Relaxed structures: BeAg2SiS4

In BeAg2SiS4, one Si atom in 5 was replaced by B, Ge or In. All runs used one cell of 40 atoms, in which the atoms and the lattice relaxed.

BeAg2SiS4 (I-4), relaxed in r2SCAN+SOC:
{"group": "I-4", "cell": {"a": 5.626, "c": 9.655}, "sites": [["Ag", "2a", 0, 0, 0], ["Ag", "2d", 0, 0.5, 0.75], ["Be", "2b", 0, 0, 0.5], ["S", "8g", 0.186, 0.2499, 0.3768], ["Si", "2c", 0, 0.5, 0.25]]}

B substituting for Si in BeAg2SiS4 (I-4), 1 in 5, relaxed in r2SCAN:
{"group": "I-4", "cell": {"a": 12.512, "c": 9.552}, "sites": [["Ag", "2a", 0, 0, 0], ["Ag", "2c", 0, 0.5, 0.25], ["Ag", "8g", 0.0949, 0.8017, 0.7414], ["Ag", "8g", 0.1031, 0.2891, 0.5032], ["B", "2b", 0, 0, 0.5], ["Be", "2d", 0, 0.5, 0.75], ["Be", "8g", 0.0967, 0.8048, 0.2581], ["S", "8g", 0.0293, 0.6368, 0.8749], ["S", "8g", 0.0389, 0.1751, 0.1288], ["S", "8g", 0.058, 0.113, 0.6173], ["S", "8g", 0.074, 0.6631, 0.3763], ["S", "8g", 0.2207, 0.2361, 0.8672], ["Si", "8g", 0.0984, 0.3003, 0.9986]]}

B substituting for Si in BeAg2SiS4 (I-4), 1 in 5, relaxed in PBEsol:
{"group": "I-4", "cell": {"a": 12.28, "c": 9.627}, "sites": [["Ag", "2a", 0, 0, 0], ["Ag", "2c", 0, 0.5, 0.25], ["Ag", "8g", 0.0954, 0.8009, 0.7419], ["Ag", "8g", 0.1025, 0.2897, 0.5025], ["B", "2b", 0, 0, 0.5], ["Be", "2d", 0, 0.5, 0.75], ["Be", "8g", 0.0971, 0.8053, 0.2584], ["S", "8g", 0.0321, 0.6373, 0.8741], ["S", "8g", 0.0392, 0.172, 0.1299], ["S", "8g", 0.057, 0.1151, 0.6168], ["S", "8g", 0.0715, 0.6625, 0.375], ["S", "8g", 0.2235, 0.2361, 0.8674], ["Si", "8g", 0.0982, 0.3, 0.9989]]}

B substituting for Si in BeAg2SiS4 (I-4), 1 in 5, relaxed in r2SCAN+SOC:
{"group": "I-4", "cell": {"a": 12.507, "c": 9.556}, "sites": [["Ag", "2a", 0, 0, 0], ["Ag", "2c", 0, 0.5, 0.25], ["Ag", "8g", 0.0949, 0.8017, 0.7414], ["Ag", "8g", 0.103, 0.2891, 0.5031], ["B", "2b", 0, 0, 0.5], ["Be", "2d", 0, 0.5, 0.75], ["Be", "8g", 0.0967, 0.8049, 0.2581], ["S", "8g", 0.0293, 0.6369, 0.8748], ["S", "8g", 0.039, 0.175, 0.1288], ["S", "8g", 0.058, 0.1131, 0.6173], ["S", "8g", 0.0739, 0.663, 0.3762], ["S", "8g", 0.2208, 0.2361, 0.8673], ["Si", "8g", 0.0984, 0.3003, 0.9986]]}

Ge substituting for Si in BeAg2SiS4 (I-4), 1 in 5, relaxed in r2SCAN:
{"group": "I-4", "cell": {"a": 12.603, "c": 9.688}, "sites": [["Ag", "2a", 0, 0, 0], ["Ag", "2c", 0, 0.5, 0.25], ["Ag", "8g", 0.0994, 0.3014, 0.5011], ["Ag", "8g", 0.1019, 0.7992, 0.7534], ["Be", "2d", 0, 0.5, 0.75], ["Be", "8g", 0.101, 0.7992, 0.2479], ["Ge", "2b", 0, 0, 0.5], ["S", "8g", 0.0232, 0.6367, 0.8736], ["S", "8g", 0.0368, 0.1762, 0.1258], ["S", "8g", 0.0637, 0.1295, 0.6331], ["S", "8g", 0.0756, 0.663, 0.3723], ["S", "8g", 0.2255, 0.2378, 0.875], ["Si", "8g", 0.1006, 0.3005, 0.0006]]}

Ge substituting for Si in BeAg2SiS4 (I-4), 1 in 5, relaxed in PBEsol:
{"group": "I-4", "cell": {"a": 12.356, "c": 9.787}, "sites": [["Ag", "2a", 0, 0, 0], ["Ag", "2c", 0, 0.5, 0.25], ["Ag", "8g", 0.0998, 0.3011, 0.5013], ["Ag", "8g", 0.1018, 0.7992, 0.7538], ["Be", "2d", 0, 0.5, 0.75], ["Be", "8g", 0.1008, 0.799, 0.2479], ["Ge", "2b", 0, 0, 0.5], ["S", "8g", 0.0261, 0.637, 0.8732], ["S", "8g", 0.0373, 0.1733, 0.1262], ["S", "8g", 0.0632, 0.1325, 0.6341], ["S", "8g", 0.0724, 0.6626, 0.372], ["S", "8g", 0.2285, 0.2384, 0.874], ["Si", "8g", 0.1008, 0.3006, 0.0004]]}

Ge substituting for Si in BeAg2SiS4 (I-4), 1 in 5, relaxed in r2SCAN+SOC:
{"group": "I-4", "cell": {"a": 12.598, "c": 9.693}, "sites": [["Ag", "2a", 0, 0, 0], ["Ag", "2d", 0, 0.5, 0.75], ["Ag", "8g", 0.0994, 0.8014, 0.2511], ["Ag", "8g", 0.1019, 0.2992, 0.5034], ["Be", "2b", 0, 0, 0.5], ["Be", "8g", 0.101, 0.2992, 0.998], ["Ge", "2c", 0, 0.5, 0.25], ["S", "8g", 0.0233, 0.1367, 0.6236], ["S", "8g", 0.0368, 0.6761, 0.8758], ["S", "8g", 0.0637, 0.6295, 0.3831], ["S", "8g", 0.0755, 0.163, 0.1224], ["S", "8g", 0.2255, 0.7378, 0.625], ["Si", "8g", 0.1006, 0.8005, 0.7506]]}

In substituting for Si in BeAg2SiS4 (I-4), 1 in 5, relaxed in r2SCAN:
{"group": "I-4", "cell": {"a": 12.596, "c": 9.837}, "sites": [["Ag", "2a", 0, 0, 0], ["Ag", "2c", 0, 0.5, 0.25], ["Ag", "8g", 0.0948, 0.3024, 0.5093], ["Ag", "8g", 0.1034, 0.7981, 0.7595], ["Be", "2d", 0, 0.5, 0.75], ["Be", "8g", 0.1062, 0.7975, 0.2408], ["In", "2b", 0, 0, 0.5], ["S", "8g", 0.0199, 0.6355, 0.8751], ["S", "8g", 0.0361, 0.1778, 0.1233], ["S", "8g", 0.0674, 0.1393, 0.6498], ["S", "8g", 0.0745, 0.6637, 0.3693], ["S", "8g", 0.2324, 0.2412, 0.8831], ["Si", "8g", 0.1032, 0.302, 0.0025]]}

In substituting for Si in BeAg2SiS4 (I-4), 1 in 5, relaxed in PBEsol:
{"group": "I-4", "cell": {"a": 12.365, "c": 9.905}, "sites": [["Ag", "2a", 0, 0, 0], ["Ag", "2c", 0, 0.5, 0.25], ["Ag", "8g", 0.096, 0.3024, 0.5083], ["Ag", "8g", 0.1035, 0.7981, 0.7601], ["Be", "2d", 0, 0.5, 0.75], ["Be", "8g", 0.1055, 0.7972, 0.2414], ["In", "2b", 0, 0, 0.5], ["S", "8g", 0.0228, 0.6358, 0.8747], ["S", "8g", 0.0367, 0.1749, 0.1239], ["S", "8g", 0.0666, 0.1419, 0.6499], ["S", "8g", 0.0712, 0.6635, 0.3696], ["S", "8g", 0.2349, 0.2417, 0.8808], ["Si", "8g", 0.1034, 0.3021, 0.0022]]}

In substituting for Si in BeAg2SiS4 (I-4), 1 in 5, relaxed in r2SCAN+SOC:
{"group": "I-4", "cell": {"a": 12.591, "c": 9.84}, "sites": [["Ag", "2a", 0, 0, 0], ["Ag", "2c", 0, 0.5, 0.25], ["Ag", "8g", 0.0949, 0.3024, 0.5093], ["Ag", "8g", 0.1033, 0.7981, 0.7595], ["Be", "2d", 0, 0.5, 0.75], ["Be", "8g", 0.1062, 0.7976, 0.2408], ["In", "2b", 0, 0, 0.5], ["S", "8g", 0.02, 0.6355, 0.8751], ["S", "8g", 0.0361, 0.1777, 0.1233], ["S", "8g", 0.0674, 0.1394, 0.6498], ["S", "8g", 0.0744, 0.6637, 0.3693], ["S", "8g", 0.2324, 0.2412, 0.8831], ["Si", "8g", 0.1032, 0.302, 0.0026]]}
